Orthorhombic Cs2Au2Br5I from first principles

Cs2Au2Br5I was derived from Cs2Au2Br5Cl (Fmm2; itself made from CsAuBr3 by substitution) by replacing Cl by I.

How was it computed?
Structure relaxed by PBE in the program ABINIT. Also run on that structure: r2SCAN (VASP) and PBEsol (VASP). Relaxed separately: the machine-learned potential PET-MAD-S 1.6.

Computing times, on virtual CPUs of a shared server
Method | k-points | One run
PBE (ABINIT) | 4×4×4 | 4.5 min on 16 CPUs
PBEsol (VASP) | 4×4×4 | not given
r2SCAN (VASP) | 4×4×4 | not given
PET-MAD-S 1.6 | n/a | under 1 s on 1 CPU
One run is the wall time to compute the 10-atom cell from scratch, at fixed geometry with those k-points, plus any analysis of its bands, orbitals and charges, which differs between methods.

Spin-orbit coupling is left out of the properties listed below, though the crystal holds I. The formation energy's elemental references include the Br2 molecule and the I2 molecule.

Where are the atoms?
The crystal is orthorhombic (Fmm2). Its primitive cell in extended XYZ format, in Å:
10
Lattice="-4.3202 4.086 5.6897 3.9346 4.1601 5.6897 -0.3856 8.2461 0" pbc="T T T"
I -0.386 8.246 8.737
Br 1.402 6.556 5.659
Br 1.832 10.591 5.73
Br -2.173 9.937 5.659
Br -2.604 5.901 5.73
Br -0.386 8.246 2.62
Cs -0.578 12.369 8.509
Cs -0.193 4.123 2.819
Au -0.386 8.246 0.062
Au -0.386 8.246 5.681

What does the calculation predict?
Band gap (eV): r2SCAN gives 0.74, PBEsol gives 0.67
Formation energy (eV/atom): PBE gives −0.971, PET-MAD-S 1.6 gives −1.135
Volume per atom (Å³): PBE gives 38.75, PET-MAD-S 1.6 gives 35.77
Bulk modulus (GPa): PET-MAD-S 1.6 gives 17
Harmonic-mean electron mass (m_e): PBEsol gives 0.223
Harmonic-mean hole mass (m_e): PBEsol gives 0.20

Local-orbital PBE+D3 in the program SIESTA disagrees on the band gap, giving 0.22 eV.

What is known of its stability?
At 0 K, PET-MAD-S 1.6 finds no imaginary vibration in a supercell of 80 atoms.